Crystal record: MnCoSi4 (P4/mmm)

This crystal was built from MnFeSi4 (P4/mmm) by replacing Fe by Os, then replacing Os by Co.

Method
Structure relaxed by r2SCAN in our DFT code. Relaxed separately: the hybrid HSE06 (our DFT code), PBEsol (our DFT code) and the machine-learned potential MACE-MPA-0.

Computing times, on virtual CPUs of a shared AMD EPYC server
Method | k-points | One run
r2SCAN (our DFT code) | 14×14×4 | 88 s on 1 CPU
PBEsol (our DFT code) | 14×14×4 | 72 s on 1 CPU
TASK (VASP) | 14×14×4 | not given
r2SCAN+SOC (VASP) | 14×14×4 | not given
rSCAN (Quantum ESPRESSO) | 14×14×4 | not given
HSE06 (our DFT code) | 11×11×3 | 55 s on 4 CPUs
MACE-MPA-0 | n/a | under 1 s on 1 CPU
PBEsol+DMFT (w2dynamics) | 18×18×6 | not given
One run is the wall time to compute the 6-atom cell from scratch, at fixed geometry with those k-points, plus any analysis of its bands, orbitals and charges, which differs between methods. DMFT's k-points and times are for primitive cells, which can have fewer atoms, and one run covers its bands and all the iterations of its loop.

r2SCAN tends to overstate a metal's moments. The formation energy's elemental references include antiferromagnetic fcc Mn. HSE06 tends to make a metal's bands too wide and its moments too large, so a GGA is often nearer to measurement. The density of states is a broadened average over interpolated bands, and can be 20% or more from the value at the Fermi level itself. The spins were started parallel, and another order may lie lower.

Properties
Property | r2SCAN | HSE06 | PBEsol | MACE-MPA-0
Formation energy (eV/atom) | −0.231 | −0.055 | −0.448 | −0.330
Spin moment per atom (μB) | 0.20 | 0.26 | 0.01 | n/a
Volume per atom (Å³) | 12.60 | 12.51 | 12.47 | 12.77
Bulk modulus (GPa) | n/a | n/a | 187 | 169
Density of states at E_F (states/eV per atom) | 0.50 | 0.22 | 0.59 | n/a
Shear modulus (GPa) | n/a | n/a | 103 | 90
Debye temperature from elasticity (K) | n/a | n/a | 648 | 607
Highest phonon at Γ (cm⁻¹) | 525 | 525 | 524 | 415

It has no band gap in r2SCAN, and the states at the Fermi level are mainly Mn d, Co d and Si p. It has none in HSE06 either. Local-orbital PBEsol in the program CP2K has no result, as it failed a test of convergence. Dynamical mean-field theory (PBEsol+DMFT in w2dynamics; U = 7.3 eV and J = 0.88 eV on Co d; U = 6 eV and J = 0.76 eV on Mn d) describes the paramagnet at 600 K. Such results depend on U and J. The paramagnet is a Fermi liquid. It has a mass enhancement of 1.4 and no large unscreened d moment.

Stability
At 0 K, r2SCAN finds no imaginary vibration at the zone centre, though HSE06 finds it unstable against strain.

Structure
Tetragonal, P4/mmm (No. 123), with a = 2.724 Å, c = 10.192 Å
Si 2h (1/2, 1/2, 0.1329), 2h (1/2, 1/2, 0.3635)
Mn 1a (0, 0, 0)
Co 1b (0, 0, 1/2)